Relaxed structures: Ti2VC2N

In Ti2VC2N, every V atom was replaced by Cr, Nb or Ta. Each began in the structure of Ti2VC2N, and the atoms and the lattice relaxed within its symmetry.

Ti2NbC2N (I4mm), held on the lattice of Ti2VC2N, relaxed in PBEsol (VASP):
{"group": "I4mm", "cell": {"a": 2.968, "c": 12.688}, "sites": [["C", "2a", 0, 0, 0.1639], ["C", "2a", 0, 0, 0.8341], ["N", "2a", 0, 0, 0.5025], ["Nb", "2a", 0, 0, 0.332], ["Ti", "2a", 0, 0, 0.0029], ["Ti", "2a", 0, 0, 0.6645]]}
